Nb2Ir3 (Immm)

Nb2Ir3 was modelled from Nb2Pt3 (Immm) by replacing Pt by Ir.

Method
The geometry is from r2SCAN (our DFT code, 500 eV cutoff) under symmetry constraints. Values from the hybrid HSE06 (our DFT code), PBEsol (our DFT code) and the machine-learned potential MACE-MPA-0 follow a separate relaxation.

Computing times, on virtual CPUs of a shared AMD EPYC server
Method | k-points | One run
r2SCAN (our DFT code) | 12×12×12 | 99 s on 1 CPU
r2SCAN (VASP) | 12×12×12 | not given
PBEsol (our DFT code) | 12×12×12 | 83 s on 1 CPU
r2SCAN (our DFT code, second run) | 12×12×12 | 68 s on 1 CPU
mBEEF (VASP) | 12×12×12 | not given
HSE06 (our DFT code) | 10×10×10 | 1.8 min on 8 CPUs
MACE-MPA-0 | n/a | under 1 s on 1 CPU
PBEsol+DMFT (w2dynamics) | 12×12×12 | not given
One run is the wall time to compute the 5-atom cell from scratch, at fixed geometry with those k-points, plus any analysis of its bands, orbitals and charges, which differs between methods. DMFT's k-points and times are for primitive cells, which can have fewer atoms, and one run covers its bands and all the iterations of its loop.

HSE06 tends to make a metal's bands too wide and its moments too large, so a GGA is often nearer to measurement. The density of states is a broadened average over interpolated bands, and can be 20% or more from the value at the Fermi level itself.

Properties
Property | r2SCAN | HSE06 | PBEsol | MACE-MPA-0
Formation energy (eV/atom) | −0.523 | −0.596 | −0.467 | −0.452
Volume per atom (Å³) | 15.61 | 15.44 | 15.33 | 15.87
Bulk modulus (GPa) | n/a | 295 | 293 | 246
Density of states at E_F (states/eV per atom) | 0.84 | 0.59 | 0.88 | n/a
Shear modulus (GPa) | n/a | 127 | 123 | 96
Debye temperature from elasticity (K) | n/a | 372 | 366 | 325
Highest phonon at Γ (cm⁻¹) | 236 | 253 | 238 | 191

It has no band gap in r2SCAN, and the states at the Fermi level are mainly Ir d and Nb d. It has none in HSE06 either. Dynamical mean-field theory (PBEsol+DMFT in w2dynamics; U = 3 eV and J = 0.48 eV on Nb d) describes the paramagnet at 600 K. Such results depend on U and J. The paramagnet is a Fermi liquid. It has a mass enhancement of 1.0 and no large unscreened d moment.

Stability
At 0 K, r2SCAN finds no imaginary vibration at the zone centre.

Structure
The crystal is orthorhombic (Immm). Its primitive cell in fractional coordinates:
a, b, c = 2.831, 3.833, 7.576 Å; α, β, γ = 104.65°, 100.77°, 90°
Nb 0.6062 0.6062 0.2124
Nb 0.3938 0.3938 0.7876
Ir 0 0 0
Ir 0.8012 0.8012 0.6024
Ir 0.1988 0.1988 0.3976